Cr4Fe8AlGa3 (P-43m)

This crystal was modelled from MnFe2Al (F-43m) by replacing Mn by Cr, then replacing 75% of the Al by Ga in an ordered pattern.

Method
Structure relaxed by r2SCAN in the program VASP. Relaxed separately: the machine-learned potential MACE-MPA-0.

Computing times, on virtual CPUs of a shared Intel Xeon server
Method | k-points | One run
r2SCAN (VASP) | 6×6×6 | not given
MACE-MPA-0 | n/a | under 1 s on 1 CPU
PBEsol+DMFT (w2dynamics) | 8×8×8 | 9.9 min on 16 CPUs
One run is the wall time to compute the 16-atom cell from scratch, at fixed geometry with those k-points, plus any analysis of its bands, orbitals and charges, which differs between methods. DMFT's k-points and times are for primitive cells, which can have fewer atoms, and one run covers its bands and all the iterations of its loop.

r2SCAN tends to overstate a metal's moments. The spins were started parallel, and another order may lie lower.

Structure
The crystal is cubic (P-43m). Its primitive cell in extended XYZ format, in Å:
16
Lattice="0 0 -5.8644 0 -5.8644 0 -5.8644 0 0" pbc="T T T"
Ga -4.398 -4.398 -4.398
Ga -1.466 -1.466 -4.398
Ga -1.466 -4.398 -1.466
Al -4.398 -1.466 -1.466
Cr -2.931 -2.933 -2.933
Cr -0.001 -5.863 -2.933
Cr -0.001 -2.933 -5.863
Cr -2.931 -5.863 -5.863
Fe -5.864 -0.001 -0.001
Fe -2.933 -2.931 -0.001
Fe -2.933 -0.001 -2.931
Fe -5.864 -2.931 -2.931
Fe -1.466 -1.466 -1.466
Fe -4.398 -4.398 -1.466
Fe -4.398 -1.466 -4.398
Fe -1.466 -4.398 -4.398

Properties
Formation energy (eV/atom): r2SCAN gives 0.063, MACE-MPA-0 gives 0.000
Spin moment per atom (μB): r2SCAN gives 1.88
Volume per atom (Å³): r2SCAN gives 12.61, MACE-MPA-0 gives 12.51
Bulk modulus (GPa): MACE-MPA-0 gives 141

It has no band gap in r2SCAN, and the states at the Fermi level are mainly Fe d and Cr d. Dynamical mean-field theory (PBEsol+DMFT in w2dynamics; U = 4.5 eV and J = 0.7 eV on Cr d; U = 6.6 eV and J = 0.82 eV on Fe d) describes the paramagnet at 600 K. Such results depend on U and J. The paramagnet is a bad metal, in which d electrons of Fe scatter too strongly to form quasiparticles, so it has no mass enhancement. It has unscreened d moments of up to 2.3 μB.

Stability
At 0 K, MACE-MPA-0 finds no imaginary vibration at the zone centre. In r2SCAN it is unstable against its elements.